Relaxed structures: Y2GeO5

In Y2GeO5, one O atom in 20 (site 5 of 5) was replaced by C or Si. All runs used one cell of 32 atoms, in which the atoms and the lattice relaxed.

C substituting for O (site 5 of 5) in Y2GeO5 (C2/c), 1 in 20, spin-polarized, relaxed in HSE06:
32
Lattice="-0.0015 -6.8813 0.0292 -7.3959 3.4391 -0.0237 -1.8966 -3.4031 -8.993" pbc="T T T"
Y -2.64 -8.633 -8.714
O -5.173 -6.401 -8.493
O -2.679 -4.07 -8.02
O -8.819 -3.516 -7.795
Y -4.773 -4.382 -7.423
O -4.594 -2.081 -7.445
O -7.343 -1.038 -7.44
Ge -5.652 -7.556 -7.269
Ge -8.252 -4.056 -6.231
O -6.579 -4.496 -6.063
O -1.937 -1.985 -5.963
Y -1.666 -4.226 -5.918
O -5.142 -6.919 -5.723
O -3.814 -4.078 -5.393
O -1.237 -6.268 -5.037
Y -3.931 -1.736 -4.765
Y -5.366 -5.068 -4.182
O -8.003 -0.507 -3.96
O -5.453 -2.738 -3.543
O -4.034 0.148 -3.432
Y -7.594 -2.568 -3.063
O -7.383 -4.817 -2.983
O -2.735 -2.336 -2.849
Ge -1.051 -2.758 -2.745
Ge -3.616 0.665 -1.814
O -4.757 -4.84 -1.678
O -1.946 -5.744 -1.611
Y -4.482 -2.685 -1.44
O -0.511 -3.336 -1.184
O -6.62 -2.813 -0.942
C -4.232 -0.443 -0.403
Y -6.691 1.757 -0.277

C substituting for O (site 5 of 5) in Y2GeO5 (C2/c), 1 in 20, spin-polarized, relaxed in PBEsol:
32
Lattice="0.0116 -6.7969 0.011 -7.4274 3.4109 -0.0369 -1.9237 -3.381 -8.8554" pbc="T T T"
Y -2.662 -8.553 -8.53
O -5.131 -6.392 -8.503
O -2.725 -4.057 -7.928
O -8.89 -3.382 -7.693
O -7.392 -1.01 -7.366
Y -4.787 -4.452 -7.28
Ge -5.675 -7.485 -7.227
O -4.636 -2.12 -7.241
Ge -8.287 -3.994 -6.155
O -1.984 -1.996 -5.998
O -6.619 -4.441 -5.946
Y -1.697 -4.233 -5.867
O -5.062 -6.707 -5.758
O -3.816 -4.052 -5.282
O -1.309 -6.239 -4.888
Y -3.957 -1.721 -4.773
Y -5.4 -5.002 -4.084
O -7.955 -0.432 -4.016
O -5.49 -2.69 -3.54
O -4.153 0.059 -3.331
Y -7.61 -2.458 -3.001
O -2.743 -2.313 -2.872
O -7.391 -4.706 -2.844
Ge -1.055 -2.728 -2.731
O -4.769 -4.743 -1.702
Ge -3.655 0.636 -1.732
O -1.956 -5.697 -1.575
Y -4.502 -2.581 -1.469
O -0.47 -3.398 -1.21
O -6.623 -2.729 -0.928
Y -6.727 1.758 -0.36
C -4.303 -0.416 -0.274

C substituting for O (site 5 of 5) in Y2GeO5 (C2/c), 1 in 20, spin-polarized, relaxed in r2SCAN:
32
Lattice="0.0098 -6.8399 0.0152 -7.432 3.4306 -0.0279 -1.9124 -3.3974 -8.9204" pbc="T T T"
Y -2.664 -8.591 -8.603
O -5.12 -6.451 -8.533
O -2.718 -4.073 -7.98
O -8.888 -3.412 -7.725
O -7.372 -1.012 -7.408
Ge -5.663 -7.534 -7.26
Y -4.786 -4.471 -7.328
O -4.634 -2.121 -7.287
Ge -8.297 -4.012 -6.188
O -6.632 -4.455 -5.994
O -1.966 -1.99 -6.012
Y -1.679 -4.238 -5.899
O -5.082 -6.762 -5.789
O -3.812 -4.078 -5.316
O -1.291 -6.266 -4.943
Y -3.955 -1.729 -4.79
Y -5.406 -5.039 -4.12
O -7.957 -0.429 -4.012
O -5.489 -2.708 -3.551
O -4.133 0.075 -3.357
Y -7.618 -2.481 -3.016
O -7.408 -4.742 -2.871
O -2.729 -2.34 -2.879
Ge -1.045 -2.741 -2.746
Ge -3.659 0.647 -1.762
O -4.772 -4.791 -1.702
O -1.973 -5.726 -1.593
Y -4.492 -2.624 -1.465
O -0.474 -3.401 -1.226
O -6.629 -2.749 -0.922
C -4.274 -0.427 -0.315
Y -6.735 1.767 -0.336

C substituting for O (site 5 of 5) in Y2GeO5 (C2/c), 1 in 20, spin-polarized, relaxed in r2SCAN+rVV10:
32
Lattice="0.0095 -6.7881 0.0183 -7.4206 3.4043 -0.0373 -1.9194 -3.3676 -8.8515" pbc="T T T"
Y -2.679 -8.516 -8.511
O -5.07 -6.434 -8.513
O -2.738 -4.038 -7.937
O -8.924 -3.323 -7.639
O -7.364 -0.985 -7.38
Y -4.782 -4.472 -7.26
Ge -5.657 -7.479 -7.225
O -4.642 -2.124 -7.202
Ge -8.301 -3.975 -6.132
O -1.977 -1.984 -6.007
O -6.639 -4.41 -5.941
Y -1.687 -4.233 -5.873
O -5.053 -6.667 -5.782
O -3.804 -4.06 -5.26
O -1.326 -6.234 -4.851
Y -3.954 -1.72 -4.775
Y -5.419 -5.007 -4.076
O -7.892 -0.379 -4.051
O -5.489 -2.685 -3.536
O -4.173 0.032 -3.305
Y -7.599 -2.408 -2.975
O -2.717 -2.333 -2.876
O -7.401 -4.676 -2.809
Ge -1.033 -2.712 -2.748
O -4.769 -4.747 -1.698
Ge -3.667 0.633 -1.729
O -1.984 -5.693 -1.567
Y -4.482 -2.584 -1.466
O -0.425 -3.436 -1.267
O -6.609 -2.712 -0.901
Y -6.729 1.759 -0.369
C -4.301 -0.419 -0.268

Si substituting for O (site 5 of 5) in Y2GeO5 (C2/c), 1 in 20, relaxed in HSE06:
32
Lattice="-0.0538 -6.8725 0.1948 -7.3739 3.3781 -0.0293 -1.8319 -3.1982 -8.9819" pbc="T T T"
Y -3.006 -8.303 -8.68
O -4.848 -6.444 -8.307
O -2.617 -3.725 -8.101
O -8.698 -3.841 -7.614
O -7.334 -0.774 -7.556
O -4.676 -2.03 -7.463
Y -4.718 -4.25 -7.448
Ge -5.692 -7.433 -7.1
O -6.474 -4.499 -5.874
Ge -8.155 -4.118 -5.943
Y -1.595 -4.039 -5.932
O -1.851 -1.859 -5.612
O -5.246 -6.94 -5.504
O -3.742 -4.062 -5.433
O -8.432 -2.663 -5.049
Y -3.95 -1.695 -4.71
Y -5.21 -5.031 -4.043
O -7.829 -0.385 -3.911
O -3.895 0.193 -3.523
O -5.347 -2.778 -3.399
Y -7.488 -2.393 -2.991
O -2.701 -2.313 -2.912
O -7.33 -4.691 -2.673
Ge -1.005 -2.587 -2.726
Ge -3.554 0.387 -1.764
O -1.902 -5.701 -1.628
O -4.646 -4.866 -1.502
Y -4.18 -2.765 -1.37
O -0.757 -3.083 -1.063
O -6.405 -2.132 -0.813
Y -6.633 1.876 -0.514
Si -5.61 -0.758 0.065

Si substituting for O (site 5 of 5) in Y2GeO5 (C2/c), 1 in 20, relaxed in PBEsol:
32
Lattice="-0.0582 -6.8182 0.1634 -7.3789 3.3471 -0.0146 -1.8356 -3.2126 -8.8925" pbc="T T T"
Y -3.005 -8.296 -8.576
O -4.815 -6.464 -8.299
O -2.637 -3.75 -8.012
O -8.711 -3.721 -7.575
O -7.354 -0.822 -7.478
Y -4.728 -4.3 -7.356
O -4.684 -2.079 -7.324
Ge -5.709 -7.407 -7.069
Ge -8.177 -4.08 -5.892
Y -1.623 -4.04 -5.888
O -6.489 -4.461 -5.813
O -1.9 -1.862 -5.64
O -5.208 -6.834 -5.504
O -3.756 -4.063 -5.357
O -1.107 -6.004 -4.928
Y -3.975 -1.713 -4.708
Y -5.239 -5.021 -3.977
O -7.773 -0.359 -3.932
O -3.928 0.126 -3.46
O -5.357 -2.768 -3.369
Y -7.482 -2.347 -2.934
O -2.702 -2.324 -2.921
O -7.333 -4.632 -2.655
Ge -0.995 -2.571 -2.729
Ge -3.545 0.339 -1.697
O -1.905 -5.637 -1.624
O -4.668 -4.85 -1.502
Y -4.183 -2.767 -1.384
O -0.706 -3.114 -1.075
O -6.427 -2.196 -0.767
Y -6.645 1.856 -0.501
Si -5.598 -0.779 0.045

Si substituting for O (site 5 of 5) in Y2GeO5 (C2/c), 1 in 20, relaxed in r2SCAN:
32
Lattice="-0.0552 -6.8547 0.1739 -7.3942 3.3685 -0.0117 -1.8284 -3.2169 -8.9522" pbc="T T T"
Y -3.009 -8.318 -8.635
O -4.828 -6.495 -8.316
O -2.629 -3.751 -8.067
O -8.707 -3.77 -7.609
O -7.344 -0.808 -7.518
Y -4.735 -4.301 -7.404
O -4.685 -2.067 -7.36
Ge -5.704 -7.443 -7.091
Ge -8.186 -4.094 -5.927
Y -1.606 -4.044 -5.921
O -6.505 -4.472 -5.84
O -1.882 -1.853 -5.664
O -5.231 -6.876 -5.525
O -3.751 -4.081 -5.394
O -1.091 -6.033 -4.985
Y -3.973 -1.711 -4.729
Y -5.241 -5.045 -4.006
O -7.788 -0.353 -3.922
O -3.911 0.146 -3.485
O -5.363 -2.774 -3.384
Y -7.498 -2.368 -2.959
O -2.693 -2.345 -2.946
O -7.355 -4.663 -2.659
Ge -0.995 -2.582 -2.737
Ge -3.542 0.365 -1.731
O -1.913 -5.659 -1.636
O -4.657 -4.875 -1.511
Y -4.17 -2.777 -1.385
O -0.748 -3.102 -1.078
O -6.432 -2.177 -0.775
Y -6.652 1.861 -0.495
Si -5.619 -0.784 0.054

Si substituting for O (site 5 of 5) in Y2GeO5 (C2/c), 1 in 20, relaxed in r2SCAN+rVV10:
32
Lattice="-0.0529 -6.7821 0.134 -7.4019 3.3358 0.0119 -1.8231 -3.2326 -8.8815" pbc="T T T"
Y -2.998 -8.31 -8.55
O -4.792 -6.527 -8.335
O -2.648 -3.81 -7.985
O -8.695 -3.652 -7.589
O -7.345 -0.863 -7.421
Y -4.743 -4.378 -7.298
O -4.705 -2.13 -7.245
Ge -5.701 -7.421 -7.092
Ge -8.209 -4.023 -5.896
Y -1.627 -4.021 -5.879
O -6.538 -4.403 -5.764
O -1.936 -1.827 -5.747
O -5.142 -6.72 -5.605
O -3.757 -4.054 -5.313
O -1.143 -5.985 -4.914
Y -3.988 -1.707 -4.73
Y -5.272 -5.011 -3.95
O -7.709 -0.297 -3.941
O -5.371 -2.738 -3.354
O -3.942 0.098 -3.427
O -2.667 -2.361 -2.987
Y -7.492 -2.304 -2.902
Ge -0.972 -2.554 -2.747
O -7.357 -4.585 -2.625
Ge -3.529 0.327 -1.683
O -1.919 -5.595 -1.638
O -4.655 -4.85 -1.504
Y -4.143 -2.759 -1.409
O -0.708 -3.136 -1.117
O -6.464 -2.248 -0.709
Y -6.66 1.817 -0.451
Si -5.619 -0.834 0.041
